Relaxed structures: PdAuSn2

A uniaxial stress strained PdAuSn2 along [0001]. Positive strain is tensile. The atoms and the rest of the lattice relaxed, so that the only stress is the imposed one.

PdAuSn2 (P-3m1), -1% uniaxial strain along [0001], relaxed in PBEsol (VASP):
{"group": "P-3m1", "cell": {"a": 4.175, "c": 5.534}, "sites": [["Au", "1b", 0, 0, 0.5], ["Pd", "1a", 0, 0, 0], ["Sn", "2d", "1/3", "2/3", 0.2349]]}

PdAuSn2 (P-3m1), +1% uniaxial strain along [0001], relaxed in PBEsol (VASP):
{"group": "P-3m1", "cell": {"a": 4.145, "c": 5.645}, "sites": [["Au", "1b", 0, 0, 0.5], ["Pd", "1a", 0, 0, 0], ["Sn", "2d", "1/3", "2/3", 0.2355]]}

PdAuSn2 (P-3m1), +2% uniaxial strain along [0001], relaxed in PBEsol (VASP):
{"group": "P-3m1", "cell": {"a": 4.131, "c": 5.701}, "sites": [["Au", "1b", 0, 0, 0.5], ["Pd", "1a", 0, 0, 0], ["Sn", "2d", "1/3", "2/3", 0.2358]]}

PdAuSn2 (P-3m1), +2% uniaxial strain along [0001], other dimensions held, relaxed in PBEsol (VASP):
{"group": "P-3m1", "cell": {"a": 4.16, "c": 5.701}, "sites": [["Au", "1b", 0, 0, 0.5], ["Pd", "1a", 0, 0, 0], ["Sn", "2d", "1/3", "2/3", 0.2354]]}
